Relaxed structures: WMoO6

Biaxial strain was applied to WMoO6 in the (001) plane. Positive strain is tensile. The atoms and the rest of the lattice relaxed, so that the only stress is the imposed one.

WMoO6 (P4/nmm), -3% biaxial strain in the (001) plane, relaxed in PBEsol (VASP):
{"group": "P4/nmm", "origin": 2, "cell": {"a": 5.143, "c": 8.269}, "sites": [["Mo", "2c", 0.25, 0.25, 0.7992], ["O", "2c", 0.25, 0.25, 0.0062], ["O", "2c", 0.25, 0.25, 0.5077], ["O", "8j", 0.0007, 0.0007, 0.7518], ["W", "2c", 0.25, 0.25, 0.2976]]}

WMoO6 (P4/nmm), -1.5% biaxial strain in the (001) plane, relaxed in PBEsol (VASP):
{"group": "P4/nmm", "origin": 2, "cell": {"a": 5.223, "c": 8.069}, "sites": [["Mo", "2c", 0.25, 0.25, 0.7925], ["O", "2c", 0.25, 0.25, 0.0059], ["O", "2c", 0.25, 0.25, 0.5069], ["O", "8j", 0.0007, 0.0007, 0.7518], ["W", "2c", 0.25, 0.25, 0.2908]]}

WMoO6 (P4/nmm), +1.5% biaxial strain in the (001) plane, relaxed in PBEsol (VASP):
{"group": "P4/nmm", "origin": 2, "cell": {"a": 5.382, "c": 7.839}, "sites": [["Mo", "2c", 0.25, 0.25, 0.7802], ["O", "2c", 0.25, 0.25, 0.0022], ["O", "2c", 0.25, 0.25, 0.5034], ["O", "8j", 0.0006, 0.0006, 0.7516], ["W", "2c", 0.25, 0.25, 0.2788]]}

WMoO6 (P4/nmm), +3% biaxial strain in the (001) plane, relaxed in PBEsol (VASP):
{"group": "P4/nmm", "origin": 2, "cell": {"a": 5.461, "c": 7.763}, "sites": [["Mo", "2c", 0.25, 0.25, 0.7751], ["O", "2c", 0.25, 0.25, 0.0004], ["O", "2c", 0.25, 0.25, 0.5019], ["O", "8j", 0.0003, 0.0003, 0.7515], ["W", "2c", 0.25, 0.25, 0.274]]}

WMoO6 (P4/nmm), +3% biaxial strain in the (001) plane, other dimensions held, relaxed in PBEsol (VASP):
{"group": "P4/nmm", "origin": 2, "cell": {"a": 5.461, "c": 7.937}, "sites": [["Mo", "2c", 0.25, 0.25, 0.7785], ["O", "2c", 0.25, 0.25, 0.4987], ["O", "2c", 0.25, 0.25, 0.9975], ["O", "8j", 0.0003, 0.0003, 0.7517], ["W", "2c", 0.25, 0.25, 0.2771]]}
